Relaxed structures: Ca3Ga4Si2

The outermost plane of Ca on both faces of a (110) film of Ca3Ga4Si2 was replaced by Li, Sr or Y. The film has 18 atoms in its cell. They relaxed, at the in-plane lattice that an earlier step gave it.

A (110) film of Ca3Ga4Si2, about 8 Å thick (on the ordered crystal's own axes), relaxed in PBEsol:
18
Lattice="8.355 0.0002 0 -0.8491 5.9249 0 0 0 19.8725" pbc="T T F"
Si 2.33 0.692 6.511
Ca 5.25 1.101 6.743
Ga 0.225 1.681 6.915
Ga 4.533 4.031 7.623
Ca 7.579 4.488 7.994
Ga 2.27 5.033 8.105
Ga 7.334 1.363 9.02
Ca 2.307 2.031 9.352
Si 5.357 2.685 9.502
Si 1.3 4.823 10.371
Ca 4.349 5.477 10.52
Ga 0.172 0.22 10.852
Ga 4.387 2.475 11.767
Ca 7.432 3.02 11.878
Ga 2.123 3.476 12.249
Ga 6.432 5.827 12.957
Ca 2.256 0.482 13.129
Si 5.176 0.89 13.362

A (110) film of Ca3Ga4Si2, about 8 Å thick (on the ordered crystal's own axes), with Li for the outermost Ca, relaxed in PBEsol:
18
Lattice="8.355 0.0002 0 -0.8491 5.9249 0 0 0 19.8492" pbc="T T F"
Si 2.821 1.212 6.906
Li 5.437 1.094 7.026
Ga 0.868 2.487 7.255
Ga 4.065 3.295 7.609
Ga 2.041 4.855 7.806
Ca 7.32 4.55 8.111
Ga 7.473 1.464 8.914
Si 5.439 2.66 9.603
Ca 4.297 5.519 9.882
Ca 2.36 1.988 9.968
Si 1.218 4.848 10.246
Ga 0.033 0.118 10.935
Ca 7.691 2.958 11.738
Ga 4.615 2.653 12.043
Ga 2.592 4.213 12.24
Ga 5.789 5.02 12.594
Li 2.069 0.489 12.823
Si 4.685 0.371 12.943

A (110) film of Ca3Ga4Si2, about 8 Å thick (on the ordered crystal's own axes), with Sr for the outermost Ca, relaxed in PBEsol:
18
Lattice="8.355 0.0002 0 -0.8491 5.9249 0 0 0 19.8492" pbc="T T F"
Si 2.236 0.562 6.46
Sr 5.259 1.171 6.482
Ga 0.238 1.699 6.926
Ga 4.597 4.131 7.666
Ca 7.611 4.483 8.004
Ga 2.293 5.026 8.103
Ga 7.292 1.311 9.002
Ca 2.331 2.019 9.293
Si 5.356 2.69 9.49
Si 1.3 4.818 10.36
Ca 4.326 5.489 10.556
Ga 0.213 0.272 10.848
Ga 4.364 2.482 11.746
Ca 7.401 3.025 11.845
Ga 2.06 3.377 12.183
Ga 6.419 5.809 12.923
Sr 2.247 0.411 13.367
Si 5.27 1.021 13.389

A (110) film of Ca3Ga4Si2, about 8 Å thick (on the ordered crystal's own axes), with Y for the outermost Ca, relaxed in PBEsol:
18
Lattice="8.355 0.0002 0 -0.8491 5.9249 0 0 0 19.8492" pbc="T T F"
Si 2.3 0.855 6.629
Ga -0.084 1.374 6.586
Y 5.183 1.106 6.93
Ga 4.528 4.049 7.577
Ca 7.609 4.417 7.973
Ga 2.319 5.157 8.168
Ga 7.393 1.347 8.962
Ca 2.21 2.075 9.364
Si 5.38 2.654 9.466
Si 1.277 4.853 10.384
Ca 4.447 5.433 10.485
Ga 0.113 0.236 10.887
Ga 4.338 2.351 11.681
Ca 7.402 3.091 11.876
Ga 2.128 3.459 12.272
Y 2.323 0.477 12.92
Si 5.206 0.727 13.22
Ga 7.59 0.208 13.264
